Crystal record: Cu2ZnSiS2Te2 (C2)

The starting structure is a calculated one from the Open Quantum Materials Database.

Method
Structure relaxed by HSE06 in our DFT code. Relaxed separately: r2SCAN (our DFT code) and r2SCAN+D4+SOC (our DFT code).

Computing times, on virtual CPUs of a shared AMD EPYC server
Method | k-points | One run
HSE06 (our DFT code) | 4×4×4 | 87 s on 2 CPUs
r2SCAN (our DFT code) | 5×5×5 | 77 s on 1 CPU
r2SCAN+D4+SOC (our DFT code) | 5×5×5 | 1.7 min on 2 CPUs
SCAN+rVV10 (VASP) | 5×5×5 | not given
DD-r2SCANH (VASP) | 3×3×3 | not given
One run is the wall time to compute the 8-atom cell from scratch, at fixed geometry with those k-points, plus any analysis of its bands, orbitals and charges, which differs between methods. One run of DD-r2SCANH (VASP) leaves out the run for its permittivity. Semilocal runs correct the energies, forces and stresses of HSE06 (our DFT code) for a coarse k-mesh, and a single run's time leaves them out.

The formation energy's elemental references include the S8 molecule.

Structure
The crystal is monoclinic (C2). Its primitive cell in extended XYZ format, in Å:
8
Lattice="-2.8134 -6.2412 0.0298 2.8134 -6.2412 0.0298 0 2.4094 5.055" pbc="T T T"
Si -2.609 -5.037 2.557
S -1.456 -6.777 1.97
S -1.456 -3.297 3.145
Cu -0.015 -2.377 1.559
Cu -0.015 -7.696 3.555
Zn -0.147 -6.241 0.03
Te 1.515 -5.806 4.424
Te 1.515 -4.267 0.69

Properties
Band gap (eV): HSE06 gives 1.80, r2SCAN gives 1.10, r2SCAN+D4+SOC gives 1.08
Formation energy (eV/atom): HSE06 gives −0.468, r2SCAN gives −0.419, r2SCAN+D4+SOC gives −0.428
Volume per atom (Å³): HSE06 gives 22.24, r2SCAN gives 21.88, r2SCAN+D4+SOC gives 21.61
Harmonic-mean electron mass (m_e): r2SCAN gives 0.170, r2SCAN+D4+SOC gives 0.174
Harmonic-mean hole mass (m_e): r2SCAN gives 0.42, r2SCAN+D4+SOC gives 0.42

In HSE06 the gap is direct. Local-orbital vdW-DF-cx in the program SIESTA disagrees on the formation energy, giving −0.282 eV/atom. LDA in the program Quantum ESPRESSO disagrees on the band gap, giving 0.61 eV.

Stability
At 0 K, HSE06 finds no imaginary vibration at the zone centre.